Relaxed structures: Li4PdCdIn2

In Li4PdCdIn2, every In atom was replaced by Al, Ga or Pb. Each began in the structure of Li4PdCdIn2, and the atoms and the lattice relaxed within its symmetry.

Li4PdCdAl2 (R3m), held on the lattice of Li4PdCdIn2, relaxed in PBE (VASP):
{"group": "R3m", "cell": {"a": 4.647, "c": 22.984}, "sites": [["Al", "3a", 0, 0, 0.5119], ["Al", "3a", 0, 0, 0.9911], ["Cd", "3a", 0, 0, 0.126], ["Li", "3a", 0, 0, 0.2539], ["Li", "3a", 0, 0, 0.3734], ["Li", "3a", 0, 0, 0.745], ["Li", "3a", 0, 0, 0.8735], ["Pd", "3a", 0, 0, 0.6252]]}
